Relaxed structures: Ti5Cu3Al2

One point defect at a time was put into Ti5Cu3Al2: Al-on-Ti antisite (site 2 of 5); Al-on-Cu antisite (site 2 of 3); Cu vacancy (site 3 of 3). The perfect cell has 40 atoms. Its lattice was held, and the atoms relaxed.

A neutral Al-on-Ti antisite (site 2 of 5) in Ti5Cu3Al2 (P3m1), 40-atom cell, relaxed in r2SCAN:
{"group": "P3m1", "cell": {"a": 5.684, "c": 21.783}, "sites": [["Al", "1a", 0, 0, 0.06], ["Al", "1a", 0, 0, 0.4431], ["Al", "1a", 0, 0, 0.6548], ["Al", "3d", 0.0025, 0.5012, 0.6557], ["Al", "3d", 0.5006, 0.0012, 0.0579], ["Cu", "1c", "2/3", "1/3", 0.1505], ["Cu", "1c", "2/3", "1/3", 0.3467], ["Cu", "1c", "2/3", "1/3", 0.7465], ["Cu", "3d", 0.1561, 0.3123, 0.3471], ["Cu", "3d", 0.1656, 0.3313, 0.7467], ["Cu", "3d", 0.1736, 0.3471, 0.1484], ["Ti", "1a", 0, 0, 0.2405], ["Ti", "1a", 0, 0, 0.8484], ["Ti", "1c", "2/3", "1/3", 0.552], ["Ti", "1c", "2/3", "1/3", 0.9514], ["Ti", "3d", 0.0007, 0.5003, 0.8479], ["Ti", "3d", 0.0043, 0.5021, 0.2516], ["Ti", "3d", 0.1637, 0.3274, 0.5482], ["Ti", "3d", 0.1669, 0.3339, 0.9519], ["Ti", "3d", 0.5037, 0.0074, 0.4467]]}

A neutral Al-on-Ti antisite (site 2 of 5) in Ti5Cu3Al2 (P3m1), 40-atom cell, relaxed in PBEsol:
{"group": "P3m1", "cell": {"a": 5.629, "c": 21.717}, "sites": [["Al", "1a", 0, 0, 0.0588], ["Al", "1a", 0, 0, 0.4426], ["Al", "1a", 0, 0, 0.6549], ["Al", "3d", 0.0021, 0.501, 0.6556], ["Al", "3d", 0.5003, 0.0006, 0.0575], ["Cu", "1c", "2/3", "1/3", 0.15], ["Cu", "1c", "2/3", "1/3", 0.347], ["Cu", "1c", "2/3", "1/3", 0.7469], ["Cu", "3d", 0.1598, 0.3196, 0.3476], ["Cu", "3d", 0.1659, 0.3317, 0.7469], ["Cu", "3d", 0.1707, 0.3415, 0.1486], ["Ti", "1a", 0, 0, 0.2433], ["Ti", "1a", 0, 0, 0.848], ["Ti", "1c", "2/3", "1/3", 0.5519], ["Ti", "1c", "2/3", "1/3", 0.9511], ["Ti", "3d", 0.0005, 0.5003, 0.8477], ["Ti", "3d", 0.0012, 0.5006, 0.2508], ["Ti", "3d", 0.1638, 0.3276, 0.5483], ["Ti", "3d", 0.1667, 0.3334, 0.9514], ["Ti", "3d", 0.5031, 0.0061, 0.4474]]}

A neutral Al-on-Cu antisite (site 2 of 3) in Ti5Cu3Al2 (P3m1), 40-atom cell, relaxed in r2SCAN:
{"group": "P3m1", "cell": {"a": 5.684, "c": 21.783}, "sites": [["Al", "1b", "1/3", "2/3", 0.3475], ["Al", "1c", "2/3", "1/3", 0.0559], ["Al", "1c", "2/3", "1/3", 0.6578], ["Al", "3d", 0.1659, 0.3318, 0.0569], ["Al", "3d", 0.166, 0.332, 0.6577], ["Cu", "1b", "1/3", "2/3", 0.1444], ["Cu", "1b", "1/3", "2/3", 0.7477], ["Cu", "3d", 0.314, 0.157, 0.3462], ["Cu", "3d", 0.3329, 0.1665, 0.7477], ["Cu", "3d", 0.3414, 0.1707, 0.1468], ["Ti", "1b", "1/3", "2/3", 0.5538], ["Ti", "1b", "1/3", "2/3", 0.9512], ["Ti", "1c", "2/3", "1/3", 0.2509], ["Ti", "1c", "2/3", "1/3", 0.4428], ["Ti", "1c", "2/3", "1/3", 0.8479], ["Ti", "3d", 0.1664, 0.3329, 0.451], ["Ti", "3d", 0.1668, 0.3336, 0.8481], ["Ti", "3d", 0.1703, 0.3405, 0.2432], ["Ti", "3d", 0.3337, 0.1669, 0.9509], ["Ti", "3d", 0.3398, 0.1699, 0.5516]]}

A neutral Al-on-Cu antisite (site 2 of 3) in Ti5Cu3Al2 (P3m1), 40-atom cell, relaxed in PBEsol:
{"group": "P3m1", "cell": {"a": 5.629, "c": 21.717}, "sites": [["Al", "1a", 0, 0, 0.348], ["Al", "1b", "1/3", "2/3", 0.0556], ["Al", "1b", "1/3", "2/3", 0.6577], ["Al", "3d", 0.3344, 0.1672, 0.0562], ["Al", "3d", 0.3345, 0.1672, 0.6575], ["Cu", "1a", 0, 0, 0.1448], ["Cu", "1a", 0, 0, 0.7479], ["Cu", "3d", 0.0056, 0.5028, 0.1466], ["Cu", "3d", 0.5002, 0.0003, 0.7479], ["Cu", "3d", 0.508, 0.016, 0.3468], ["Ti", "1a", 0, 0, 0.5537], ["Ti", "1a", 0, 0, 0.9507], ["Ti", "1b", "1/3", "2/3", 0.2496], ["Ti", "1b", "1/3", "2/3", 0.4433], ["Ti", "1b", "1/3", "2/3", 0.8477], ["Ti", "3d", 0.0002, 0.5001, 0.9504], ["Ti", "3d", 0.0069, 0.5035, 0.5517], ["Ti", "3d", 0.3295, 0.1647, 0.2438], ["Ti", "3d", 0.3331, 0.1665, 0.8479], ["Ti", "3d", 0.3345, 0.1672, 0.4514]]}

A neutral Cu vacancy (site 3 of 3) in Ti5Cu3Al2 (P3m1), 40-atom cell, relaxed in r2SCAN:
{"group": "P3m1", "cell": {"a": 5.684, "c": 21.783}, "sites": [["Al", "1b", "1/3", "2/3", 0.058], ["Al", "1b", "1/3", "2/3", 0.657], ["Al", "3d", 0.3285, 0.1642, 0.659], ["Al", "3d", 0.3321, 0.166, 0.0569], ["Cu", "1a", 0, 0, 0.1477], ["Cu", "1a", 0, 0, 0.3475], ["Cu", "3d", 0.0074, 0.5037, 0.7473], ["Cu", "3d", 0.5014, 0.0028, 0.1483], ["Cu", "3d", 0.5015, 0.0029, 0.3465], ["Ti", "1a", 0, 0, 0.5546], ["Ti", "1a", 0, 0, 0.9476], ["Ti", "1b", "1/3", "2/3", 0.2479], ["Ti", "1b", "1/3", "2/3", 0.4447], ["Ti", "1b", "1/3", "2/3", 0.8482], ["Ti", "3d", 0.0001, 0.5001, 0.55], ["Ti", "3d", 0.0002, 0.5001, 0.9508], ["Ti", "3d", 0.3225, 0.1613, 0.2486], ["Ti", "3d", 0.3325, 0.1662, 0.4471], ["Ti", "3d", 0.345, 0.1725, 0.8456]]}

A neutral Cu vacancy (site 3 of 3) in Ti5Cu3Al2 (P3m1), 40-atom cell, relaxed in PBEsol:
{"group": "P3m1", "cell": {"a": 5.629, "c": 21.717}, "sites": [["Al", "1b", "1/3", "2/3", 0.0569], ["Al", "1b", "1/3", "2/3", 0.6564], ["Al", "3d", 0.3284, 0.1642, 0.6592], ["Al", "3d", 0.3321, 0.166, 0.0567], ["Cu", "1a", 0, 0, 0.1482], ["Cu", "1a", 0, 0, 0.3472], ["Cu", "3d", 0.0003, 0.5001, 0.1484], ["Cu", "3d", 0.0082, 0.5041, 0.7475], ["Cu", "3d", 0.5023, 0.0046, 0.347], ["Ti", "1a", 0, 0, 0.5549], ["Ti", "1a", 0, 0, 0.9477], ["Ti", "1b", "1/3", "2/3", 0.2492], ["Ti", "1b", "1/3", "2/3", 0.4446], ["Ti", "1b", "1/3", "2/3", 0.8483], ["Ti", "3d", 0.3303, 0.1652, 0.4473], ["Ti", "3d", 0.3322, 0.1661, 0.2485], ["Ti", "3d", 0.3424, 0.1712, 0.8453], ["Ti", "3d", 0.5, 0, 0.5498], ["Ti", "3d", 0.501, 0.0019, 0.9503]]}
